Mg2NiCu (P4/mmm)

Mg2NiCu was modelled from Mg2RhCu (P4/mmm) by replacing Rh by Ni.

Method
The geometry is from r2SCAN (our DFT code, 500 eV cutoff) under symmetry constraints. Values from PBEsol (our DFT code) follow a separate relaxation.

Computing times, on virtual CPUs of a shared AMD EPYC server
Method | k-points | One run
r2SCAN (our DFT code) | 9×9×12 | 29 s on 1 CPU
PBEsol (our DFT code) | 9×9×12 | 21 s on 1 CPU
SCAN (VASP) | 9×9×12 | not given
HSE06 (our DFT code) | 7×7×10 | 52 s on 2 CPUs
HSE03+SOC (our DFT code) | 7×7×10 | 69 s on 8 CPUs
RPA@r2SCAN (VASP) | n/a | not given
One run is the wall time to compute the 4-atom cell from scratch, at fixed geometry with those k-points, plus any analysis of its bands, orbitals and charges, which differs between methods. The RPA's time for a cell covers about twenty starts of its program, on the primitive cell and several k-meshes, which count as one run.

The properties listed below are for a state with no moment on Ni. The plasma energy is the unscreened one, from the bands' slopes on the Fermi surface, which was sampled on a fine grid of its own, and not on the k-mesh. It is not the plasmon's energy, which is shifted by transitions between bands. Among metals that have been measured, Drude fits to optical data mostly come within 10% of such values for simple and noble metals. They are up to about 40% lower for transition metals and their compounds, and lower still for strongly correlated ones. The mean over directions is a root mean square. The resistivity is only the part that phonons cause in a perfect, ordered crystal, by the Boltzmann equation with harmonic phonons and no thermal expansion. In tests, half of 74 compounds measured 1.1 to 2 times r2SCAN's value, or 1.2 to 2.1 times PBEsol's, in part from their defects. A quarter measured more, carbides often several times as much, and a few about a third less than was computed. The mean over directions is the inverse of the mean conductivity, and is near a polycrystal's value.

Properties
Formation energy (eV/atom): r2SCAN gives −0.062, PBEsol gives −0.072
Volume per atom (Å³): r2SCAN gives 14.43, PBEsol gives 14.33
Resistivity from phonons at 300 K (mean over directions), in μΩ cm: r2SCAN gives 6.33, PBEsol gives 6.57
Drude plasma energy (mean over directions), in eV: r2SCAN gives 6.65, PBEsol gives 6.65

It has no band gap in r2SCAN. It has none in HSE06 or HSE03+SOC either.

Stability
At 0 K, r2SCAN finds no imaginary vibration in a supercell of 144 atoms. The RPA's numerical error is about 5 meV per atom in a crystal with a clear gap and 15 in one without, or at times three times that, so it doesn't resolve smaller differences. Its formation energies count from magnetic elements whose own energies can be 0.1 to 0.2 eV per atom off. In RPA@r2SCAN (VASP), at the r2SCAN geometry, this crystal's formation energy from the elements is −0.105 eV/atom.

Structure
data_Mg2NiCu
_symmetry_space_group_name_H-M 'P4/mmm'
_symmetry_Int_Tables_number 123
_cell_length_a 4.355
_cell_length_b 4.355
_cell_length_c 3.044
_cell_angle_alpha 90
_cell_angle_beta 90
_cell_angle_gamma 90
loop_
_atom_site_label
_atom_site_fract_x
_atom_site_fract_y
_atom_site_fract_z
Mg1 0 0.5 0.5
Cu1 0.5 0.5 0
Ni1 0 0 0